Relaxed structures: Ba2In7Sn

Hydrostatic pressure was applied to Ba2In7Sn. The atoms and the lattice relaxed at each pressure.

Ba2In7Sn (P-4m2), at 0.5 GPa, relaxed in r2SCAN (VASP):
{"group": "P-4m2", "cell": {"a": 5.06, "c": 11.828}, "sites": [["Ba", "2g", 0, 0.5, 0.2495], ["In", "1a", 0, 0, 0], ["In", "1b", 0.5, 0.5, 0], ["In", "1c", 0.5, 0.5, 0.5], ["In", "2g", 0, 0.5, 0.6313], ["In", "2g", 0, 0.5, 0.8696], ["Sn", "1d", 0, 0, 0.5]]}

Ba2In7Sn (P-4m2), at 0.5 GPa, relaxed in PBEsol (GPAW):
{"group": "P-4m2", "cell": {"a": 4.992, "c": 11.666}, "sites": [["Ba", "2g", 0, 0.5, 0.2491], ["In", "1a", 0, 0, 0], ["In", "1b", 0.5, 0.5, 0], ["In", "1c", 0.5, 0.5, 0.5], ["In", "2g", 0, 0.5, 0.6318], ["In", "2g", 0, 0.5, 0.8698], ["Sn", "1d", 0, 0, 0.5]]}

Ba2In7Sn (P-4m2), at 1 GPa, relaxed in r2SCAN (VASP):
{"group": "P-4m2", "cell": {"a": 5.04, "c": 11.79}, "sites": [["Ba", "2g", 0, 0.5, 0.2495], ["In", "1a", 0, 0, 0], ["In", "1b", 0.5, 0.5, 0], ["In", "1c", 0.5, 0.5, 0.5], ["In", "2g", 0, 0.5, 0.6315], ["In", "2g", 0, 0.5, 0.8695], ["Sn", "1d", 0, 0, 0.5]]}

Ba2In7Sn (P-4m2), at 1 GPa, relaxed in PBEsol (GPAW):
{"group": "P-4m2", "cell": {"a": 4.972, "c": 11.633}, "sites": [["Ba", "2g", 0, 0.5, 0.2491], ["In", "1a", 0, 0, 0], ["In", "1b", 0.5, 0.5, 0], ["In", "1c", 0.5, 0.5, 0.5], ["In", "2g", 0, 0.5, 0.6319], ["In", "2g", 0, 0.5, 0.8696], ["Sn", "1d", 0, 0, 0.5]]}

Ba2In7Sn (P-4m2), at 2 GPa, relaxed in r2SCAN (VASP):
{"group": "P-4m2", "cell": {"a": 5.003, "c": 11.72}, "sites": [["Ba", "2g", 0, 0.5, 0.2494], ["In", "1a", 0, 0, 0], ["In", "1b", 0.5, 0.5, 0], ["In", "1c", 0.5, 0.5, 0.5], ["In", "2g", 0, 0.5, 0.6317], ["In", "2g", 0, 0.5, 0.8692], ["Sn", "1d", 0, 0, 0.5]]}

Ba2In7Sn (P-4m2), at 2 GPa, relaxed in PBEsol (GPAW):
{"group": "P-4m2", "cell": {"a": 4.936, "c": 11.571}, "sites": [["Ba", "2g", 0, 0.5, 0.249], ["In", "1a", 0, 0, 0], ["In", "1b", 0.5, 0.5, 0], ["In", "1c", 0.5, 0.5, 0.5], ["In", "2g", 0, 0.5, 0.6322], ["In", "2g", 0, 0.5, 0.8694], ["Sn", "1d", 0, 0, 0.5]]}
